Crystal record: Pt4In7Sn (P-43m)

Pt4In7Sn was derived from PtSn2 (Fm-3m) by replacing 87.5% of the Sn by In in an ordered pattern.

Method
The geometry is from r2SCAN (VASP, 450 eV cutoff) under symmetry constraints. Values from PBEsol (VASP) follow a separate relaxation.

Computing times, on virtual CPUs of a shared Intel Xeon server
Method | k-points | One run
r2SCAN (VASP) | 5×5×5 | 5.2 min on 1 CPU
PBEsol (VASP) | 5×5×5 | 2.3 min on 1 CPU
One run is the wall time to compute the 12-atom cell from scratch, at fixed geometry with those k-points, plus any analysis of its bands, orbitals and charges, which differs between methods.

r2SCAN: This metal's shear constants change too much with the k-mesh or smearing to give. The thermal expansion is from quasi-harmonic theory to first order, for the perfect crystal. Against 74 measured crystals, r2SCAN's mean coefficient was typically 10% off, and one time in ten 30% or more. PBEsol's was no worse, at 9% and 21%. The phonons were computed in supercells, with k-meshes of their own and a smearing of 0.3 eV. The learned potential's expansion is only a rough guide: typically 10% off PBEsol's, and at times a third or more. A metal's electrons add a small part, which the learned potential leaves out. The heat capacity is that of harmonic phonons and any free electrons at the static lattice, with the work of expansion. Against 65 measured crystals, the heat capacity in r2SCAN or PBEsol was typically 1.5% off, and one time in ten 5% or more.

Structure
The crystal is cubic (P-43m). Its primitive cell in JSON:
{"lattice_angstrom": [[0.0, -6.4174, 0.0], [-6.4174, 0.0, 0.0], [0.0, 0.0, -6.4174]], "species": ["In", "In", "In", "In", "In", "In", "In", "Sn", "Pt", "Pt", "Pt", "Pt"], "fractional": [[0.75, 0.75, 0.75], [0.25, 0.75, 0.25], [0.25, 0.25, 0.75], [0.25, 0.25, 0.25], [0.25, 0.75, 0.75], [0.75, 0.25, 0.75], [0.75, 0.75, 0.25], [0.75, 0.25, 0.25], [0.9975, 0.0025, 0.0025], [0.9975, 0.4975, 0.4975], [0.5025, 0.0025, 0.4975], [0.5025, 0.4975, 0.0025]]}

Properties
Property | r2SCAN | PBEsol
Formation energy (eV/atom) | −0.591 | −0.488
Volume per atom (Å³) | 22.02 | 21.66
Mean linear thermal expansion coefficient at 300 K (10⁻⁶/K) | 11.9 | 12.0
Heat capacity at constant pressure at 300 K (J/(K·mol of atoms)) | 25.1 | 25.1

It has no band gap in r2SCAN.

Stability
At 0 K, r2SCAN finds no imaginary vibration at the zone centre.